Relaxed structures: Cu2GaAl3

In Cu2GaAl3, every Cu atom was replaced by Li or Au. Each began in the structure of Cu2GaAl3, and the atoms and the lattice relaxed within its symmetry.

Au2GaAl3 (Pmmm), held on the lattice of Cu2GaAl3, relaxed in PBE (VASP):
{"group": "Pmmm", "cell": {"a": 2.911, "b": 4.12, "c": 8.258}, "sites": [["Al", "1f", 0.5, 0.5, 0], ["Al", "2s", 0.5, 0, 0.25], ["Au", "1a", 0, 0, 0], ["Au", "1c", 0, 0, 0.5], ["Ga", "1h", 0.5, 0.5, 0.5]]}
